Relaxed structures: LuHf2Zr

In LuHf2Zr, every Lu atom was replaced by Sc, La, Dy or Er. Each began in the structure of LuHf2Zr, and the atoms and the lattice relaxed within its symmetry.

LuHf2Zr (Pmm2), relaxed in SCAN (GPAW):
{"group": "Pmm2", "cell": {"a": 3.24, "b": 5.081, "c": 5.628}, "sites": [["Hf", "1b", 0, 0.5, 0.6616], ["Hf", "1d", 0.5, 0.5, 0.1756], ["Lu", "1a", 0, 0, 0.9967], ["Zr", "1c", 0.5, 0, 0.4994]]}

LuHf2Zr (Pmm2), relaxed in PBE (SIESTA):
{"group": "Pmm2", "cell": {"a": 3.263, "b": 5.147, "c": 5.672}, "sites": [["Hf", "1b", 0, 0.5, 0.6612], ["Hf", "1d", 0.5, 0.5, 0.176], ["Lu", "1a", 0, 0, 0.9968], ["Zr", "1c", 0.5, 0, 0.4993]]}

LaHf2Zr (Pmm2), relaxed in PBE (CP2K):
{"group": "Pmm2", "cell": {"a": 3.256, "b": 5.334, "c": 5.98}, "sites": [["Hf", "1b", 0, 0.5, 0.6521], ["Hf", "1d", 0.5, 0.5, 0.2134], ["La", "1a", 0, 0, 0.9835], ["Zr", "1c", 0.5, 0, 0.4843]]}

ScHf2Zr (Pmm2), held on the lattice of LuHf2Zr, relaxed in PBEsol (VASP):
{"group": "Pmm2", "cell": {"a": 3.219, "b": 5.074, "c": 5.597}, "sites": [["Hf", "1b", 0, 0.5, 0.6664], ["Hf", "1d", 0.5, 0.5, 0.1699], ["Sc", "1a", 0, 0, 0.9963], ["Zr", "1c", 0.5, 0, 0.5007]]}
